Relaxed structures: V3WCN2

Biaxial strain was applied to V3WCN2 in the (010) plane. Positive strain is tensile. Indices refer to the conventional cell of the ordered crystal (Imm2). On the tetragonal axes of the simpler crystal in which V and W aren't told apart, (010) is of the type {100}. The atoms and the rest of the lattice relaxed, so that the only stress is the imposed one.

V3WCN2 (Imm2), -2.4% biaxial strain in the (010) plane, relaxed in r2SCAN (VASP):
{"group": "Imm2", "cell": {"a": 4.003, "b": 4.181, "c": 8.012}, "sites": [["C", "2b", 0, 0.5, 0.7461], ["N", "2a", 0, 0, 0.9984], ["N", "2b", 0, 0.5, 0.2574], ["V", "2a", 0, 0, 0.251], ["V", "2a", 0, 0, 0.7438], ["V", "2b", 0, 0.5, 0.5032], ["W", "2b", 0, 0.5, 0.0001]]}

V3WCN2 (Imm2), -2.4% biaxial strain in the (010) plane, relaxed in PBEsol (VASP):
{"group": "Imm2", "cell": {"a": 3.973, "b": 4.154, "c": 7.982}, "sites": [["C", "2b", 0, 0.5, 0.7455], ["N", "2a", 0, 0, 0.9989], ["N", "2b", 0, 0.5, 0.2567], ["V", "2a", 0, 0, 0.2476], ["V", "2a", 0, 0, 0.7493], ["V", "2b", 0, 0.5, 0.5019], ["W", "2b", 0, 0.5, 0]]}

V3WCN2 (Imm2), -1.2% biaxial strain in the (010) plane, relaxed in r2SCAN (VASP):
{"group": "Imm2", "cell": {"a": 4.052, "b": 4.162, "c": 8.11}, "sites": [["C", "2b", 0, 0.5, 0.7462], ["N", "2a", 0, 0, 0.9986], ["N", "2b", 0, 0.5, 0.2571], ["V", "2a", 0, 0, 0.2503], ["V", "2a", 0, 0, 0.7449], ["V", "2b", 0, 0.5, 0.5033], ["W", "2b", 0, 0.5, 0.9995]]}

V3WCN2 (Imm2), -1.2% biaxial strain in the (010) plane, relaxed in PBEsol (VASP):
{"group": "Imm2", "cell": {"a": 4.022, "b": 4.137, "c": 8.08}, "sites": [["C", "2b", 0, 0.5, 0.7456], ["N", "2a", 0, 0, 0.999], ["N", "2b", 0, 0.5, 0.2564], ["V", "2a", 0, 0, 0.2467], ["V", "2a", 0, 0, 0.7506], ["V", "2b", 0, 0.5, 0.5021], ["W", "2b", 0, 0.5, 0.9996]]}

V3WCN2 (Imm2), +1.2% biaxial strain in the (010) plane, relaxed in r2SCAN (VASP):
{"group": "Imm2", "cell": {"a": 4.126, "b": 4.15, "c": 8.307}, "sites": [["C", "2b", 0, 0.5, 0.754], ["N", "2a", 0, 0, 0.0009], ["N", "2b", 0, 0.5, 0.2437], ["V", "2a", 0, 0, 0.2517], ["V", "2a", 0, 0, 0.7514], ["V", "2b", 0, 0.5, 0.9963], ["W", "2b", 0, 0.5, 0.5021]]}

V3WCN2 (Imm2), +1.2% biaxial strain in the (010) plane, relaxed in PBEsol (VASP):
{"group": "Imm2", "cell": {"a": 4.104, "b": 4.12, "c": 8.276}, "sites": [["C", "2b", 0, 0.5, 0.7544], ["N", "2a", 0, 0, 0.0007], ["N", "2b", 0, 0.5, 0.2441], ["V", "2a", 0, 0, 0.2461], ["V", "2a", 0, 0, 0.7557], ["V", "2b", 0, 0.5, 0.9975], ["W", "2b", 0, 0.5, 0.5015]]}

V3WCN2 (Imm2), +2.4% biaxial strain in the (010) plane, relaxed in r2SCAN (VASP):
{"group": "Imm2", "cell": {"a": 4.109, "b": 4.199, "c": 8.406}, "sites": [["C", "2b", 0, 0.5, 0.7546], ["N", "2a", 0, 0, 0.0004], ["N", "2b", 0, 0.5, 0.2445], ["V", "2a", 0, 0, 0.2489], ["V", "2a", 0, 0, 0.7517], ["V", "2b", 0, 0.5, 0.9963], ["W", "2b", 0, 0.5, 0.5036]]}

V3WCN2 (Imm2), +2.4% biaxial strain in the (010) plane, relaxed in PBEsol (VASP):
{"group": "Imm2", "cell": {"a": 4.088, "b": 4.169, "c": 8.374}, "sites": [["C", "2b", 0, 0.5, 0.7545], ["N", "2a", 0, 0, 0.0005], ["N", "2b", 0, 0.5, 0.2443], ["V", "2a", 0, 0, 0.2441], ["V", "2a", 0, 0, 0.7571], ["V", "2b", 0, 0.5, 0.9972], ["W", "2b", 0, 0.5, 0.5023]]}

V3WCN2 (Imm2), +2.4% biaxial strain in the (010) plane, other dimensions held, relaxed in r2SCAN (VASP):
{"group": "Imm2", "cell": {"a": 4.144, "b": 4.199, "c": 8.406}, "sites": [["C", "2b", 0, 0.5, 0.7541], ["N", "2a", 0, 0, 0.0005], ["N", "2b", 0, 0.5, 0.2445], ["V", "2a", 0, 0, 0.2487], ["V", "2a", 0, 0, 0.7529], ["V", "2b", 0, 0.5, 0.996], ["W", "2b", 0, 0.5, 0.5032]]}

V3WCN2 (Imm2), +2.4% biaxial strain in the (010) plane, other dimensions held, relaxed in PBEsol (VASP):
{"group": "Imm2", "cell": {"a": 4.12, "b": 4.169, "c": 8.374}, "sites": [["C", "2b", 0, 0.5, 0.7542], ["N", "2a", 0, 0, 0.0005], ["N", "2b", 0, 0.5, 0.2446], ["V", "2a", 0, 0, 0.2438], ["V", "2a", 0, 0, 0.7575], ["V", "2b", 0, 0.5, 0.9972], ["W", "2b", 0, 0.5, 0.5022]]}
